Relaxed structures: ScNbGa2Sb2

Films of ScNbGa2Sb2 with (010) faces were cut to different thicknesses. Each has the bulk's composition, and bare surfaces. Indices refer to the conventional cell of the ordered crystal (Amm2). The in-plane lattice was held at the bulk's, and all atoms relaxed.

The (010) surface of ScNbGa2Sb2 (Amm2), 3.9 Å film, relaxed in PBEsol (VASP):
12
Lattice="15.0066 0 0 0 3.9313 0 0 0 14.9705" pbc="T T F"
Sb 14.053 1.966 5.658
Ga 0.981 0 6.079
Sb 4.15 1.966 6.455
Ga 10.967 0 6.674
Sc 8.86 1.966 7.122
Nb 6.009 0 7.365
Nb 13.512 0 7.606
Sc 1.357 1.966 7.848
Ga 3.464 0 8.297
Sb 11.654 1.966 8.515
Ga 8.484 0 8.891
Sb 6.55 1.966 9.313

The (010) surface of ScNbGa2Sb2 (Amm2), 5.9 Å film, relaxed in PBEsol (VASP):
18
Lattice="15.0066 0 0 0 3.9313 0 0 0 16.941" pbc="T T F"
Sb 13.857 1.966 6.327
Ga 11.233 0 6.403
Sb 4.008 1.966 6.383
Sc 8.898 1.966 6.386
Nb 6.085 0 6.756
Ga 0.662 0 6.876
Ga 3.951 0 8.47
Ga 8.732 0 8.47
Nb 13.281 0 8.47
Sc 1.692 1.966 8.47
Sb 6.803 1.966 8.47
Sb 11.114 1.966 8.47
Ga 0.662 0 10.065
Nb 6.085 0 10.185
Ga 11.233 0 10.538
Sb 4.008 1.966 10.558
Sc 8.898 1.966 10.555
Sb 13.857 1.966 10.614

The (010) surface of ScNbGa2Sb2 (Amm2), 7.9 Å film, relaxed in PBEsol (VASP):
24
Lattice="15.0066 0 0 0 3.9313 0 0 0 18.9115" pbc="T T F"
Sb 13.779 1.966 6.074
Ga 10.994 0 6.348
Sb 4.231 1.966 6.374
Ga 0.609 0 6.53
Sc 8.714 1.966 6.713
Nb 6.191 0 7.128
Sc 1.679 1.966 8.058
Nb 13.249 0 8.221
Ga 3.876 0 8.423
Sb 11.139 1.966 8.418
Ga 8.778 0 8.78
Sb 6.801 1.966 8.99
Sb 14.304 1.966 9.922
Ga 1.274 0 10.132
Ga 11.379 0 10.489
Sb 3.636 1.966 10.493
Nb 5.746 0 10.69
Sc 9.182 1.966 10.853
Nb 13.695 0 11.783
Sc 1.21 1.966 12.199
Ga 8.112 0 12.382
Sb 11.734 1.966 12.538
Ga 3.491 0 12.564
Sb 6.276 1.966 12.838
